Relaxed structures: TiBr2I

In TiBr2I, a fraction x of the I atoms was replaced by Cl. Every composition used one cell of 8 atoms with 2 of these sites, and the atoms and the lattice relaxed.

TiBr2I (Ama2), spin-polarized, relaxed in optPBE-vdW (VASP):
{"group": "Ama2", "cell": {"a": 6.11, "b": 6.785, "c": 12.396}, "sites": [["Br", "4b", 0.25, 0.307, 0.0081], ["Br", "4b", 0.25, 0.3442, 0.6475], ["I", "4b", 0.25, 0.32, 0.3396], ["Ti", "4a", 0, 0, 0.0001]]}

TiBr2I (Ama2), spin-polarized, relaxed in LDA (SIESTA):
{"group": "Ama2", "cell": {"a": 5.899, "b": 6.402, "c": 11.737}, "sites": [["Br", "4b", 0.25, 0.3199, 0.0097], ["Br", "4b", 0.25, 0.3371, 0.6529], ["I", "4b", 0.25, 0.3117, 0.333], ["Ti", "4a", 0, 0, 0.9998]]}

Ti2Br4ICl (Pm), relaxed in rVV10 (our DFT code):
{"group": "Pm", "cell": {"a": 6.521, "b": 6.028, "c": 6.658, "beta": 117.61}, "sites": [["Br", "1a", 0.0197, 0, 0.6974], ["Br", "1a", 0.6889, 0, 0.0009], ["Br", "1b", 0.6821, 0.5, 0.6834], ["Br", "1b", 0.9838, 0.5, 0.3135], ["Cl", "1b", 0.2957, 0.5, 0.9835], ["I", "1a", 0.3459, 0, 0.3326], ["Ti", "2c", 0.0014, 0.2694, 0.999]]}

Ti2Br4ICl (Pm), relaxed in optPBE-vdW (VASP):
{"group": "Pm", "cell": {"a": 6.658, "b": 6.047, "c": 6.808, "beta": 117.57}, "sites": [["Br", "1a", 0.0196, 0, 0.7062], ["Br", "1a", 0.6974, 0, 0.0015], ["Br", "1b", 0.6893, 0.5, 0.6908], ["Br", "1b", 0.9835, 0.5, 0.3057], ["Cl", "1b", 0.2898, 0.5, 0.9841], ["I", "1a", 0.3369, 0, 0.3236], ["Ti", "2c", 0.0012, 0.2721, 0.9988]]}

Ti2Br4ICl (Pm), relaxed in LDA (SIESTA):
{"group": "Pm", "cell": {"a": 6.313, "b": 5.796, "c": 6.441, "beta": 117.57}, "sites": [["Br", "1a", 0.0177, 0, 0.687], ["Br", "1a", 0.6776, 0, 0.9976], ["Br", "1b", 0.6826, 0.5, 0.6838], ["Br", "1b", 0.9839, 0.5, 0.3156], ["Cl", "1b", 0.2963, 0.5, 0.9829], ["I", "1a", 0.3559, 0, 0.342], ["Ti", "2c", 0.0025, 0.2555, 0.0002]]}

TiBr2Cl (Ama2), spin-polarized, relaxed in rVV10 (our DFT code):
{"group": "Ama2", "cell": {"a": 5.88, "b": 6.528, "c": 11.113}, "sites": [["Br", "4b", 0.25, 0.326, 0.9933], ["Br", "4b", 0.25, 0.3359, 0.6611], ["Cl", "4b", 0.25, 0.3559, 0.3438], ["Ti", "4a", 0, 0, 0.9971]]}

TiBr2Cl (Ama2), spin-polarized, relaxed in optPBE-vdW (VASP):
{"group": "Ama2", "cell": {"a": 5.887, "b": 6.667, "c": 11.334}, "sites": [["Br", "4b", 0.25, 0.3182, 0.9932], ["Br", "4b", 0.25, 0.3396, 0.6576], ["Cl", "4b", 0.25, 0.3596, 0.3472], ["Ti", "4a", 0, 0, 0.9973]]}

TiBr2Cl (Ama2), spin-polarized, relaxed in LDA (SIESTA):
{"group": "Ama2", "cell": {"a": 5.695, "b": 6.291, "c": 10.729}, "sites": [["Br", "4b", 0.25, 0.3315, 0.9933], ["Br", "4b", 0.25, 0.3325, 0.6637], ["Cl", "4b", 0.25, 0.3532, 0.341], ["Ti", "4a", 0, 0, 0.9973]]}
